Relaxed structures: Mg2CoH5

In Mg2CoH5, one Co atom in 8 was replaced by Fe or Ir. All runs used one cell of 64 atoms, in which the atoms and the lattice relaxed.

Mg2CoH5 (P4/nmm), relaxed in HSE06 (VASP):
{"group": "P4/nmm", "origin": 2, "cell": {"a": 4.398, "c": 6.509}, "sites": [["Co", "2c", 0.25, 0.25, 0.2419], ["H", "2c", 0.25, 0.25, 0.0041], ["H", "8j", 0.0073, 0.0073, 0.2688], ["Mg", "2a", 0.25, 0.75, 0], ["Mg", "2b", 0.25, 0.75, 0.5]]}

Mg2CoH5 (P4/nmm), relaxed in PBEsol (VASP):
{"group": "P4/nmm", "origin": 2, "cell": {"a": 4.398, "c": 6.512}, "sites": [["Co", "2c", 0.25, 0.25, 0.242], ["H", "2c", 0.25, 0.25, 0.0033], ["H", "8j", 0.0064, 0.0064, 0.2687], ["Mg", "2a", 0.25, 0.75, 0], ["Mg", "2b", 0.25, 0.75, 0.5]]}

Mg2CoH5 (P4/nmm), relaxed in SG4 (VASP):
{"group": "P4/nmm", "origin": 2, "cell": {"a": 4.39, "c": 6.503}, "sites": [["Co", "2c", 0.25, 0.25, 0.2415], ["H", "2c", 0.25, 0.25, 0.0023], ["H", "8j", 0.0054, 0.0054, 0.2672], ["Mg", "2a", 0.25, 0.75, 0], ["Mg", "2b", 0.25, 0.75, 0.5]]}

Fe substituting for Co in Mg2CoH5 (P4/nmm), 1 in 8, spin-polarized, relaxed in HSE06 (VASP):
{"group": "I4mm", "cell": {"a": 8.825, "c": 12.955}, "sites": [["Co", "2a", 0, 0, 0.6202], ["Co", "4b", 0, 0.5, 0.1208], ["Co", "8c", 0.2499, 0.2499, 0.8786], ["Fe", "2a", 0, 0, 0.1261], ["H", "2a", 0, 0, 0.0035], ["H", "2a", 0, 0, 0.5006], ["H", "4b", 0, 0.5, 0.0016], ["H", "8c", 0.121, 0.121, 0.6338], ["H", "8c", 0.1251, 0.1251, 0.1366], ["H", "8c", 0.1288, 0.1288, 0.8661], ["H", "8c", 0.1293, 0.1293, 0.3621], ["H", "8c", 0.2488, 0.2488, 0.4979], ["H", "16e", 0.12, 0.3782, 0.6337], ["H", "16e", 0.1283, 0.3706, 0.8663], ["Mg", "8d", 0, 0.2476, 0.0031], ["Mg", "8d", 0, 0.2484, 0.7503], ["Mg", "8d", 0, 0.2501, 0.4991], ["Mg", "8d", 0, 0.2562, 0.2489]]}

Fe substituting for Co in Mg2CoH5 (P4/nmm), 1 in 8, spin-polarized, relaxed in PBEsol (VASP):
{"group": "I4mm", "cell": {"a": 8.824, "c": 12.961}, "sites": [["Co", "2a", 0, 0, 0.6212], ["Co", "4b", 0, 0.5, 0.1216], ["Co", "8c", 0.2499, 0.2499, 0.3787], ["Fe", "2a", 0, 0, 0.123], ["H", "2a", 0, 0, 0.003], ["H", "2a", 0, 0, 0.5016], ["H", "4b", 0, 0.5, 0.0021], ["H", "8c", 0.1215, 0.1215, 0.6349], ["H", "8c", 0.1247, 0.1247, 0.1323], ["H", "8c", 0.1284, 0.1284, 0.8664], ["H", "8c", 0.1286, 0.1286, 0.3649], ["H", "8c", 0.249, 0.249, 0.498], ["H", "16e", 0.1207, 0.378, 0.6348], ["H", "16e", 0.1278, 0.3709, 0.365], ["Mg", "8d", 0, 0.2473, 0.0028], ["Mg", "8d", 0, 0.2483, 0.2481], ["Mg", "8d", 0, 0.25, 0.7509], ["Mg", "8d", 0, 0.2504, 0.4994]]}

Fe substituting for Co in Mg2CoH5 (P4/nmm), 1 in 8, spin-polarized, relaxed in r2SCAN (VASP):
{"group": "I4mm", "cell": {"a": 8.838, "c": 12.976}, "sites": [["Co", "2a", 0, 0, 0.621], ["Co", "4b", 0, 0.5, 0.1214], ["Co", "8c", 0.2499, 0.2499, 0.3784], ["Fe", "2a", 0, 0, 0.1249], ["H", "2a", 0, 0, 0.0044], ["H", "2a", 0, 0, 0.5019], ["H", "4b", 0, 0.5, 0.0025], ["H", "8c", 0.1204, 0.1204, 0.6353], ["H", "8c", 0.1241, 0.1241, 0.1349], ["H", "8c", 0.1295, 0.1295, 0.865], ["H", "8c", 0.1296, 0.1296, 0.363], ["H", "8c", 0.2488, 0.2488, 0.4972], ["H", "16e", 0.1196, 0.3789, 0.6351], ["H", "16e", 0.1294, 0.3705, 0.8647], ["Mg", "8d", 0, 0.2478, 0.0031], ["Mg", "8d", 0, 0.249, 0.7505], ["Mg", "8d", 0, 0.2501, 0.4993], ["Mg", "8d", 0, 0.2529, 0.2486]]}

Ir substituting for Co in Mg2CoH5 (P4/nmm), 1 in 8, relaxed in HSE06 (VASP):
{"group": "I4mm", "cell": {"a": 8.842, "c": 13.129}, "sites": [["Co", "2a", 0, 0, 0.6222], ["Co", "4b", 0, 0.5, 0.1211], ["Co", "8c", 0.2496, 0.2496, 0.3796], ["H", "2a", 0, 0, 0.5042], ["H", "2a", 0, 0, 0.9932], ["H", "4b", 0, 0.5, 0.0029], ["H", "8c", 0.1209, 0.1209, 0.6356], ["H", "8c", 0.1288, 0.1288, 0.3673], ["H", "8c", 0.1294, 0.1294, 0.8674], ["H", "8c", 0.1317, 0.1317, 0.1304], ["H", "8c", 0.2482, 0.2482, 0.4975], ["H", "16e", 0.1206, 0.3792, 0.6351], ["H", "16e", 0.1291, 0.3706, 0.3647], ["Ir", "2a", 0, 0, 0.1208], ["Mg", "8d", 0, 0.249, 0.5014], ["Mg", "8d", 0, 0.2504, 0.7498], ["Mg", "8d", 0, 0.2504, 0.2527], ["Mg", "8d", 0, 0.2559, 0.9964]]}

Ir substituting for Co in Mg2CoH5 (P4/nmm), 1 in 8, relaxed in PBEsol (VASP):
{"group": "I4mm", "cell": {"a": 8.838, "c": 13.13}, "sites": [["Co", "2a", 0, 0, 0.6221], ["Co", "4b", 0, 0.5, 0.1212], ["Co", "8c", 0.2498, 0.2498, 0.3796], ["H", "2a", 0, 0, 0.5036], ["H", "2a", 0, 0, 0.9933], ["H", "4b", 0, 0.5, 0.0026], ["H", "8c", 0.1214, 0.1214, 0.6354], ["H", "8c", 0.1286, 0.1286, 0.3663], ["H", "8c", 0.1288, 0.1288, 0.8681], ["H", "8c", 0.1327, 0.1327, 0.1302], ["H", "8c", 0.2485, 0.2485, 0.4979], ["H", "16e", 0.1211, 0.3789, 0.1352], ["H", "16e", 0.1288, 0.3712, 0.8648], ["Ir", "2a", 0, 0, 0.1215], ["Mg", "8d", 0, 0.249, 0.5011], ["Mg", "8d", 0, 0.25, 0.75], ["Mg", "8d", 0, 0.2509, 0.2524], ["Mg", "8d", 0, 0.2561, 0.9968]]}

Ir substituting for Co in Mg2CoH5 (P4/nmm), 1 in 8, relaxed in r2SCAN (VASP):
{"group": "I4mm", "cell": {"a": 8.855, "c": 13.152}, "sites": [["Co", "2a", 0, 0, 0.6224], ["Co", "4b", 0, 0.5, 0.1214], ["Co", "8c", 0.2497, 0.2497, 0.3793], ["H", "2a", 0, 0, 0.5047], ["H", "2a", 0, 0, 0.9939], ["H", "4b", 0, 0.5, 0.0037], ["H", "8c", 0.1203, 0.1203, 0.6366], ["H", "8c", 0.1296, 0.1296, 0.3656], ["H", "8c", 0.1299, 0.1299, 0.8672], ["H", "8c", 0.1315, 0.1315, 0.1309], ["H", "8c", 0.248, 0.248, 0.4968], ["H", "16e", 0.1199, 0.3799, 0.6363], ["H", "16e", 0.1298, 0.37, 0.8636], ["Ir", "2a", 0, 0, 0.1215], ["Mg", "8d", 0, 0.249, 0.5013], ["Mg", "8d", 0, 0.2501, 0.75], ["Mg", "8d", 0, 0.2507, 0.2525], ["Mg", "8d", 0, 0.256, 0.9966]]}

Ir substituting for Co in Mg2CoH5 (P4/nmm), 1 in 8, relaxed in SG4 (VASP):
{"group": "I4mm", "cell": {"a": 8.821, "c": 13.114}, "sites": [["Co", "2a", 0, 0, 0.6218], ["Co", "4b", 0, 0.5, 0.1209], ["Co", "8c", 0.2498, 0.2498, 0.3798], ["H", "2a", 0, 0, 0.503], ["H", "2a", 0, 0, 0.9929], ["H", "4b", 0, 0.5, 0.002], ["H", "8c", 0.1219, 0.1219, 0.6345], ["H", "8c", 0.1281, 0.1281, 0.3671], ["H", "8c", 0.1283, 0.1283, 0.8686], ["H", "8c", 0.1331, 0.1331, 0.1299], ["H", "8c", 0.2487, 0.2487, 0.4984], ["H", "16e", 0.1216, 0.3784, 0.1344], ["H", "16e", 0.1282, 0.3717, 0.3656], ["Ir", "2a", 0, 0, 0.1213], ["Mg", "8d", 0, 0.249, 0.5011], ["Mg", "8d", 0, 0.25, 0.75], ["Mg", "8d", 0, 0.2511, 0.2525], ["Mg", "8d", 0, 0.256, 0.9969]]}
